Computed properties of KCuAs (P63/mmc)

This crystal was built from KZnAs (P63/mmc) by replacing Zn by Cu.

Method
We optimised the atoms and lattice with plane-wave PBEsol in VASP, keeping the symmetry. For comparison we relaxed it with the machine-learned potential SevenNet-l3i5.

Computing times, on virtual CPUs of a shared server
Method | k-points | One run
PBEsol (VASP) | 10×10×4 | 2 min on 1 CPU
SevenNet-l3i5 | n/a | under 1 s on 1 CPU
One run is the wall time to compute the 6-atom cell from scratch, at fixed geometry with those k-points, plus any analysis of its bands, orbitals and charges, which differs between methods.

The density of states is a broadened average over interpolated bands, and can be 20% or more from the value at the Fermi level itself. In a related crystal, the density of states at E_F still moved on a denser k-mesh.

Properties
Property | PBEsol | SevenNet-l3i5
Formation energy (eV/atom) | −0.194 | −0.229
Volume per atom (Å³) | 24.36 | 25.25
Bulk modulus (GPa) | n/a | 32
Density of states at E_F (states/eV per atom) | 0.69 | n/a

It has no band gap in PBEsol, and the states at the Fermi level are mainly As p and Cu d.

Stability
At 0 K, SevenNet-l3i5 finds no imaginary vibration in a supercell of 24 atoms.

Structure
The crystal is hexagonal (P63/mmc). Its primitive cell in extended XYZ format, in Å:
6
Lattice="0 3.4898 2.0149 0 -3.4898 2.0149 10.3937 0 0" pbc="T T T"
K 0 0 0
K 5.197 0 0
Cu 7.795 -1.163 2.015
Cu 2.598 1.163 2.015
As 2.598 -1.163 2.015
As 7.795 1.163 2.015